Sr3Fe8B6 (Fmmm)

The starting structure is that of Sr3Rh8B6 (Fmmm), with Rh replaced by Fe.

VASP relaxed the atoms and the lattice in PBE, with PBE PAW potentials (B, Fe_pv, Sr_sv), a 520 eV cutoff, Gaussian smearing of 0.1 eV and 6×6×6 k-points along the computed cell's own vectors. The spins are collinear and spin–orbit coupling is left out, so no moment has an orbital part. An atom's moment is the part within a sphere round it, so the atoms' moments needn't add up to the cell's. In a test, such moments on V to Ni lay typically 0.2 to 0.4 μB from measured ordered moments. In a test, a search of spin orders like the one below ended with antiparallel spins for three in four known antiferromagnets, and with parallel ones for seven in eight ferromagnets.

Computing times, on virtual CPUs of a shared server
Method | k-points | Work | Runs | Total CPU time
PBE (VASP) | 6×6×6 | 1 cell of 17 atoms, relaxed | 8 | 6.1 h
A total includes any relaxation, mostly from another method's geometry, and further runs for band edges, spin states, other properties or references, whose cells and meshes can differ.

The PBE formation energy is against the pure elements, each relaxed by the same method, and has no fitted corrections. In a test on known compounds, such values lay typically 0.05 eV per atom from measured enthalpies, and over 0.18 in one case of ten. It doesn't show whether the crystal is stable against other compounds.

Net spin moment of the 17-atom cell: PBE gives 9.11 μB
Formation energy: PBE gives −0.055 eV/atom
Volume: PBE gives 12.39 Å³ per atom

In PBE the state given has parallel spins, and no gap or one of under 0.1 eV. Its spins started with sizes of 3 μB on Fe. The crystal was first relaxed from a start with parallel spins, and two other patterns of signs were then tried at that geometry. The first state is the one given. The nearest other had antiparallel spins that don't cancel, with a net moment of 7.00 μB for this cell, and lay 12 meV per atom of Fe above it. An order that wasn't tried may lie lower. The relaxation kept the symmetry of the atoms and their starting spins. Any distortions of under 0.02 Å were then averaged out.

The crystal is orthorhombic, Fmmm (No. 69), with a = 5.247 Å, b = 9.754 Å, c = 16.465 Å. These and the sites are of the conventional cell, and the computed one has 17 atoms.

Element | Site | Position | Spin moment in PBE (μB)
B | 16m | 0, 0.1665, 0.1710 | −0.06
B | 8h | 0, 0.1619, 0 | −0.09
Fe | 16j | 1/4, 1/4, 0.0851 | 1.55
Fe | 8i | 0, 0, 0.0840 | 1.45
Fe | 8f | 1/4, 1/4, 1/4 | 0.37
Sr | 8i | 0, 0, 0.3129 | −0.03
Sr | 4b | 0, 0, 1/2 | −0.07